Relaxed structures: InN

The outermost plane of In on both faces of a (110) film of InN was replaced by B, Al or Ga. The film has 12 atoms in its cell. They relaxed, at the in-plane lattice that an earlier step gave it.

A (110) film of InN, about 11 Å thick, relaxed in PBEsol (VASP):
12
Lattice="3.5277 0 0 0 4.989 0 0 0 21.8193" pbc="T T F"
N 0 1.272 6.444
In 1.764 2.306 6.704
In 0 0.029 8.217
N 1.764 3.794 8.255
N 0 1.287 10.015
In 1.764 2.537 10.049
In 0 0.043 11.77
N 1.764 3.782 11.805
N 0 1.3 13.564
In 1.764 2.523 13.602
In 0 4.8 15.115
N 1.764 3.766 15.375

A (110) film of InN, about 11 Å thick, relaxed in PBE (CP2K):
12
Lattice="3.5277 0 0 0 4.989 0 0 0 21.8193" pbc="T T F"
N 0 1.239 6.286
In 1.764 2.331 6.546
In 0 0.05 8.137
N 1.764 3.78 8.176
N 0 1.274 9.988
In 1.764 2.552 10.02
In 0 0.058 11.8
N 1.764 3.768 11.831
N 0 1.285 13.643
In 1.764 2.544 13.682
In 0 4.825 15.274
N 1.764 3.734 15.533

A (110) film of InN, about 11 Å thick, with B for the outermost In, relaxed in PBEsol (VASP):
12
Lattice="3.5277 0 0 0 4.989 0 0 0 21.9304" pbc="T T F"
N 0 1.815 7.153
B 1.764 2.46 7.441
N 1.764 3.665 8.187
In 0 4.943 8.155
N 0 1.043 10.113
In 1.764 2.288 10.103
N 1.764 3.537 11.818
In 0 4.782 11.827
N 0 1.171 13.743
In 1.764 2.449 13.776
B 0 4.955 14.49
N 1.764 4.31 14.778

A (110) film of InN, about 11 Å thick, with B for the outermost In, relaxed in PBE (CP2K):
12
Lattice="3.5277 0 0 0 4.989 0 0 0 21.9304" pbc="T T F"
N 0 1.812 7.003
B 1.764 2.464 7.343
N 1.764 3.647 8.123
In 0 4.951 8.056
N 0 1.034 10.068
In 1.764 2.307 10.089
In 0 4.801 11.841
N 1.764 3.528 11.862
N 0 1.153 13.807
In 1.764 2.456 13.874
B 0 4.958 14.587
N 1.764 4.306 14.927

A (110) film of InN, about 11 Å thick, with Al for the outermost In, relaxed in PBEsol (VASP):
12
Lattice="3.5277 0 0 0 4.989 0 0 0 21.9304" pbc="T T F"
N 0 1.633 6.867
Al 1.764 2.27 7.055
N 1.764 3.712 8.242
In 0 4.946 8.244
N 0 1.193 10.084
In 1.764 2.46 10.096
N 1.764 3.688 11.846
In 0 4.955 11.834
N 0 1.217 13.688
In 1.764 2.452 13.686
Al 0 4.764 14.875
N 1.764 4.127 15.064

A (110) film of InN, about 11 Å thick, with Al for the outermost In, relaxed in PBE (CP2K):
12
Lattice="3.5277 0 0 0 4.989 0 0 0 21.9304" pbc="T T F"
N 0 1.64 6.739
Al 1.764 2.279 6.943
N 1.764 3.693 8.167
In 0 4.955 8.163
N 0 1.176 10.054
In 1.764 2.47 10.071
N 1.764 3.671 11.876
In 0 4.965 11.86
N 0 1.198 13.764
In 1.764 2.461 13.767
Al 0 4.774 14.987
N 1.764 4.135 15.192

A (110) film of InN, about 11 Å thick, with Ga for the outermost In, relaxed in PBEsol (VASP):
12
Lattice="3.5277 0 0 0 4.989 0 0 0 21.9304" pbc="T T F"
N 0 1.544 6.766
Ga 1.764 2.284 7
N 1.764 3.735 8.264
In 0 4.965 8.252
N 0 1.213 10.082
In 1.764 2.473 10.099
N 1.764 3.708 11.849
In 0 4.968 11.831
N 0 1.24 13.666
In 1.764 2.471 13.678
Ga 0 4.778 14.93
N 1.764 4.039 15.164

A (110) film of InN, about 11 Å thick, with Ga for the outermost In, relaxed in PBE (CP2K):
12
Lattice="3.5277 0 0 0 4.989 0 0 0 21.9304" pbc="T T F"
N 0 1.518 6.597
Ga 1.764 2.287 6.856
N 1.764 3.719 8.185
In 0 4.982 8.171
N 0 1.209 10.049
In 1.764 2.498 10.073
In 0 0.003 11.857
N 1.764 3.704 11.882
N 0 1.225 13.745
In 1.764 2.488 13.759
Ga 0 4.782 15.074
N 1.764 4.013 15.333
